Computed properties of Li2V2SeS5 (P1)

Li2V2SeS5 was built from CuVO3 (Cm) by replacing Cu by Li, then replacing O by Se, then replacing 83.3% of the Se by S in an ordered pattern.

How was it computed?
Structure relaxed by HSE06 in our DFT code. Relaxed separately: r2SCAN (our DFT code).

Computing times, on virtual CPUs of a shared AMD EPYC server
Method | k-points | One run
HSE06 (our DFT code) | 3×3×3 | 1.8 min on 1 CPU
r2SCAN (our DFT code) | 5×5×4 | 2.1 min on 1 CPU
One run is the wall time to compute the 10-atom cell from scratch, at fixed geometry with those k-points, plus any analysis of its bands, orbitals and charges, which differs between methods. Semilocal runs correct the energies, forces and stresses of HSE06 (our DFT code) for a coarse k-mesh, and a single run's time leaves them out.

The formation energy's elemental references include the S8 molecule. The HSE06 k-mesh is coarse, which can put its gap about 0.05 eV off.

Where are the atoms?
data_Li2V2SeS5
_symmetry_space_group_name_H-M 'P1'
_symmetry_Int_Tables_number 1
_cell_length_a 6.485
_cell_length_b 6.536
_cell_length_c 6.753
_cell_angle_alpha 102.05
_cell_angle_beta 101.37
_cell_angle_gamma 117.5
loop_
_atom_site_label
_atom_site_fract_x
_atom_site_fract_y
_atom_site_fract_z
S1 0.1972 0.5809 0.6114
Se1 0.6908 0.0682 0.1214
S2 0.9048 0.8913 0.5985
S3 0.4072 0.4009 0.0987
S4 0.0355 0.6903 0.1381
S5 0.5327 0.1907 0.6368
V1 0.1646 0.8343 0.5003
V2 0.663 0.3384 0.9993
Li1 0.0251 0.0073 0.9863
Li2 0.5087 0.5084 0.489

What does the calculation predict?
Property | HSE06 | r2SCAN
Band gap (eV) | 1.74 | 0.98
Formation energy (eV/atom) | −0.861 | −0.935
Volume per atom (Å³) | 23.37 | 22.97

In HSE06 the gap is indirect. mBJ in the program VASP has no result, as it failed a test of convergence. TASK in the program GPAW has no result, as it didn't converge within the allowed steps.

What is known of its stability?
At 0 K, HSE06 finds no imaginary vibration at the zone centre, though the machine-learned potential MACE-MPA-0 finds a vibration that is very soft or unstable. Its HSE06 energy of mixing from LiVSe3 and LiVS3 in the Cm structure is −3 meV/atom.